Relaxed structures: MgAl2GeN4

One point defect at a time was put into MgAl2GeN4: Mg-on-Ge antisite; Ge interstitial. The perfect cell has 32 atoms. Its lattice was held, and the atoms relaxed.

A neutral Mg-on-Ge antisite in MgAl2GeN4 (Pm), 32-atom cell, spin-polarized, relaxed in r2SCAN:
32
Lattice="5.0653 0 -5.5687 -5.0714 0 -5.5742 -5.0683 6.261 -0.0027" pbc="T T T"
N 0.642 0 -9.256
Ge -2.527 3.114 -9.305
N -1.924 4.703 -8.475
N -1.861 1.695 -8.397
Al -0.008 1.59 -8.319
Al -5.077 4.671 -8.322
N -4.61 1.587 -6.526
Mg -2.506 1.608 -6.507
N 0.447 1.553 -6.499
Mg 2.486 1.558 -6.538
Mg -7.574 4.653 -6.509
N -4.622 4.708 -6.501
Mg -2.582 4.703 -6.541
Al -4.938 0 -5.562
N 3.352 0 -5.573
Al -5.092 3.147 -5.567
Al -0.024 3.114 -5.564
N -1.969 0 -5.467
Al -0.077 0 -5.549
N -6.953 3.068 -5.429
N -1.885 3.193 -5.426
Ge -2.523 0 -3.759
N 0.494 0 -3.728
Mg 2.539 0 -3.696
N -4.422 3.134 -3.718
Ge -2.524 3.147 -3.734
N 0.646 3.126 -3.715
N -1.921 1.558 -2.903
Al 0.004 1.54 -2.797
N -1.858 4.566 -2.825
Al -5.064 4.721 -2.8
N -4.607 4.674 -0.955

A neutral Mg-on-Ge antisite in MgAl2GeN4 (Pm), 32-atom cell, spin-polarized, relaxed in PBEsol:
32
Lattice="5.0737 0 -5.5865 -5.0754 0 -5.588 -5.0745 6.2709 -0.0008" pbc="T T T"
N 0.647 0 -9.285
Ge -2.528 3.124 -9.33
N -1.924 4.711 -8.492
N -1.857 1.698 -8.424
Al 0.002 1.592 -8.346
Al -5.072 4.679 -8.346
N -4.61 1.589 -6.546
Mg -2.517 1.604 -6.532
N 0.451 1.555 -6.52
Mg 2.499 1.559 -6.547
Mg -7.592 4.667 -6.533
N -4.623 4.716 -6.521
Mg -2.576 4.711 -6.548
Al -4.966 0 -5.578
Al -0.065 0 -5.563
N 3.339 0 -5.585
Al -5.09 3.149 -5.583
Al -0.016 3.122 -5.582
N -1.962 0 -5.479
N -6.959 3.089 -5.44
N -1.884 3.182 -5.439
Ge -2.524 0 -3.767
N 0.492 0 -3.738
Mg 2.54 0 -3.717
N -4.426 3.14 -3.729
Ge -2.527 3.147 -3.743
N 0.649 3.131 -3.728
N -1.923 1.56 -2.904
Al 0.007 1.544 -2.8
N -1.856 4.573 -2.837
Al -5.067 4.727 -2.801
N -4.61 4.682 -0.959

A neutral Mg-on-Ge antisite in MgAl2GeN4 (Pm), 32-atom cell, spin-polarized, relaxed in r2SCAN+D3(BJ)-ATM:
32
Lattice="5.0544 0 -5.5603 -5.0554 0 -5.5611 -5.0549 6.2468 -0.0004" pbc="T T T"
Ge -2.517 3.107 -9.286
N 0.644 0 -9.239
N -1.915 4.692 -8.456
N -1.852 1.69 -8.38
Al -0.004 1.585 -8.304
Al -5.058 4.662 -8.304
N 0.449 1.549 -6.487
N -4.593 1.584 -6.512
Mg -2.498 1.604 -6.495
Mg 2.484 1.553 -6.527
Mg -7.552 4.643 -6.495
N -4.605 4.698 -6.487
Mg -2.571 4.694 -6.527
Al -4.925 0 -5.551
N 3.341 0 -5.56
Al -5.074 3.14 -5.554
Al -0.019 3.107 -5.554
N -1.961 0 -5.456
Al -0.072 0 -5.538
N -6.933 3.062 -5.416
N -1.878 3.184 -5.416
Ge -2.514 0 -3.75
N 0.494 0 -3.721
Mg 2.533 0 -3.692
N -4.41 3.127 -3.709
Ge -2.517 3.14 -3.725
N 0.645 3.12 -3.709
N -1.914 1.555 -2.895
Al 0.006 1.537 -2.79
N -1.852 4.557 -2.819
Al -5.049 4.71 -2.791
N -4.593 4.663 -0.951

A neutral Ge interstitial in MgAl2GeN4 (Pm), 32-atom cell, relaxed in r2SCAN:
33
Lattice="5.0653 0 -5.5687 -5.0714 0 -5.5742 -5.0683 6.261 -0.0027" pbc="T T T"
N -4.52 6.253 -9.266
Ge -2.65 3.288 -9.176
N -1.608 2.107 -8.275
Al -5.132 4.669 -8.29
N -2.098 4.792 -8.341
Al 0.122 1.608 -8.242
Mg 2.461 1.566 -6.665
Mg -2.495 1.51 -6.516
N -4.563 1.604 -6.525
N 0.527 4.515 -6.524
N -4.726 4.651 -6.454
N 0.473 1.443 -6.413
Mg -7.534 4.511 -6.377
Mg -2.652 4.691 -6.372
N 3.432 0.02 -5.819
Al -0.06 3.041 -5.551
Al -5.075 3.062 -5.53
N -1.892 3.102 -5.468
Al -5.199 6.176 -5.478
N -7.062 6.167 -5.382
N -6.991 2.874 -5.267
Ge 3.049 0.936 -4.36
Ge -2.536 3.106 -3.824
Ge -2.597 0.024 -3.725
N -4.391 3.106 -3.726
N 0.572 3.088 -3.664
N -4.794 6.083 -3.594
N -1.967 1.572 -2.94
N -1.908 4.451 -2.798
Al -0.082 1.511 -2.71
Al -5.275 4.501 -2.687
Ge -3.054 6.016 -2.742
Al -4.893 6.183 -0.154

A neutral Ge interstitial in MgAl2GeN4 (Pm), 32-atom cell, relaxed in PBEsol:
33
Lattice="5.0737 0 -5.5865 -5.0754 0 -5.588 -5.0745 6.2709 -0.0008" pbc="T T T"
N -4.532 6.267 -9.3
Ge -2.653 3.284 -9.2
N -2.11 4.805 -8.367
Al 0.122 1.61 -8.266
N -1.608 2.134 -8.262
Al -5.133 4.68 -8.315
Mg 2.467 1.568 -6.69
Mg -2.492 1.532 -6.518
N -4.56 1.607 -6.549
N -4.739 4.655 -6.471
N 0.478 1.44 -6.43
Mg -7.519 4.497 -6.38
Mg -2.664 4.696 -6.395
N 3.444 0.011 -5.861
Al -0.052 3.048 -5.572
Al -5.078 3.06 -5.54
N -1.887 3.122 -5.477
Al -5.203 6.186 -5.489
N -7.078 6.179 -5.404
N -6.991 2.86 -5.271
Ge 3.057 0.91 -4.382
Ge -2.537 3.125 -3.83
Ge -2.604 0.029 -3.739
N -4.395 3.11 -3.738
N 0.568 3.093 -3.682
N -4.799 6.092 -3.604
N -1.972 1.581 -2.952
N -1.91 4.469 -2.794
Al -0.084 1.515 -2.724
Al -5.292 4.496 -2.695
Ge -3.063 6.035 -2.712
N -4.522 4.52 -0.969
Al -4.885 6.189 -0.162

A neutral Ge interstitial in MgAl2GeN4 (Pm), 32-atom cell, relaxed in r2SCAN+D3(BJ)-ATM:
33
Lattice="5.0544 0 -5.5603 -5.0554 0 -5.5611 -5.0549 6.2468 -0.0004" pbc="T T T"
Ge -2.641 3.281 -9.157
N -4.507 6.24 -9.247
N -1.599 2.106 -8.255
Al -5.115 4.659 -8.273
N -2.092 4.782 -8.322
Al 0.127 1.604 -8.224
Mg 2.459 1.562 -6.653
Mg -2.486 1.507 -6.503
N -4.547 1.601 -6.51
N 0.533 4.502 -6.512
N 0.477 1.438 -6.399
Mg -7.507 4.499 -6.362
N -4.712 4.64 -6.44
Mg -2.645 4.681 -6.359
N 3.427 0.017 -5.812
Al -0.057 3.033 -5.54
Al -5.059 3.055 -5.517
N -1.885 3.095 -5.458
Al -5.183 6.162 -5.464
N -7.044 6.153 -5.368
N -6.97 2.866 -5.254
Ge 3.048 0.932 -4.353
Ge -2.528 3.101 -3.818
Ge -2.59 0.025 -3.715
N -4.378 3.1 -3.717
N 0.57 3.08 -3.658
N -4.781 6.068 -3.585
N -1.962 1.571 -2.932
N -1.903 4.444 -2.793
Al -0.081 1.507 -2.705
Al -5.262 4.488 -2.679
Ge -3.045 6.005 -2.734
Al -4.875 6.167 -0.152
